InAlS2 (C2/m)

The starting structure is a calculated one from the Alexandria database (agm003033954).

The geometry is from r2SCAN (our DFT code, 500 eV cutoff) under symmetry constraints. Values from PBEsol (our DFT code) and the machine-learned potential PET-OMAD-S follow a separate relaxation.

Computing times, on virtual CPUs of a shared Intel Xeon server
Method | k-points | One run
r2SCAN (our DFT code) | 7×7×5 | 73 s on 1 CPU
r2SCAN (VASP) | 7×7×5 | not given
PBEsol (our DFT code) | 7×7×5 | 73 s on 1 CPU
TPSS (VASP) | 7×7×5 | not given
HSE06 (our DFT code) | 7×7×5 | 95 s on 6 CPUs
PET-OMAD-S | n/a | under 1 s on 1 CPU
One run is the wall time to compute the 8-atom cell from scratch, at fixed geometry with those k-points, plus any analysis of its bands, orbitals and charges, which differs between methods.

The formation energy's elemental references include the S8 molecule. The density of states is a broadened average over interpolated bands, and can be 20% or more from the value at the Fermi level itself.

The crystal is monoclinic (C2/m). Its primitive cell in fractional coordinates:
a, b, c = 6.045, 6.045, 6.658 Å; α, β, γ = 92.71°, 92.71°, 57.24°
Al 0.747 0.253 0
Al 0.253 0.747 0
S 0.0115 0.0115 0.7436
S 0.9885 0.9885 0.2564
S 0.3387 0.3387 0.9542
S 0.6613 0.6613 0.0458
In 0.2319 0.2319 0.5549
In 0.7681 0.7681 0.4451

At 0 K, r2SCAN finds no imaginary vibration at the zone centre.

Formation energy (eV/atom): r2SCAN gives −0.983, PBEsol gives −0.797, PET-OMAD-S gives −0.788
Volume per atom (Å³): r2SCAN gives 25.54, PBEsol gives 24.65, PET-OMAD-S gives 24.74
Bulk modulus (GPa): PBEsol gives 28, PET-OMAD-S gives 26
Density of states at E_F (states/eV per atom): r2SCAN gives 0.04, PBEsol gives 0.06
Shear modulus (GPa): PBEsol gives 18, PET-OMAD-S gives 16
Debye temperature from elasticity (K): PBEsol gives 257, PET-OMAD-S gives 241
Highest phonon at Γ (cm⁻¹): r2SCAN gives 534, PBEsol gives 520, PET-OMAD-S gives 513

It has no band gap in r2SCAN, and the states at the Fermi level are mainly In p.